Relaxed structures: CoNiSi4

Shear strain was applied to CoNiSi4 between [001] and [100]. The strain is the decrease of the right angle between them, in hundredths of a radian. Indices refer to the conventional cell of the ordered crystal (P4/nmm). On the cubic axes of the simpler crystal in which Co and Ni aren't told apart, [001] is of the type <100> and [100] is of the type <110>. Only the atoms relaxed in the strained cells.

CoNiSi4 (P4/nmm), +1.8% shear strain between [001] and [100], relaxed in PBEsol (GPAW):
{"group": "P2_1/m", "cell": {"a": 3.773, "b": 3.773, "c": 10.744, "beta": 91.03}, "sites": [["Co", "2e", 0.2493, 0.75, 0.6269], ["Ni", "2e", 0.2506, 0.75, 0.1236], ["Si", "2e", 0.2469, 0.25, 0.2539], ["Si", "2e", 0.2472, 0.25, 0.7461], ["Si", "2e", 0.2528, 0.25, 0], ["Si", "2e", 0.2534, 0.25, 0.5]]}

CoNiSi4 (P4/nmm), +3.6% shear strain between [001] and [100], relaxed in PBEsol (GPAW):
{"group": "P2_1/m", "cell": {"a": 3.774, "b": 3.773, "c": 10.746, "beta": 92.06}, "sites": [["Co", "2e", 0.2486, 0.75, 0.6268], ["Ni", "2e", 0.2511, 0.75, 0.1236], ["Si", "2e", 0.2437, 0.25, 0.2539], ["Si", "2e", 0.2442, 0.25, 0.746], ["Si", "2e", 0.2558, 0.25, 0], ["Si", "2e", 0.2571, 0.25, 0.5]]}

CoNiSi4 (P4/nmm), +5.4% shear strain between [001] and [100], relaxed in PBEsol (GPAW):
{"group": "P2_1/m", "cell": {"a": 3.774, "b": 3.773, "c": 10.748, "beta": 93.09}, "sites": [["Co", "2e", 0.2479, 0.75, 0.6268], ["Ni", "2e", 0.2517, 0.75, 0.1237], ["Si", "2e", 0.2405, 0.25, 0.2539], ["Si", "2e", 0.241, 0.25, 0.7459], ["Si", "2e", 0.2588, 0.25, 0], ["Si", "2e", 0.2609, 0.25, 0.5]]}
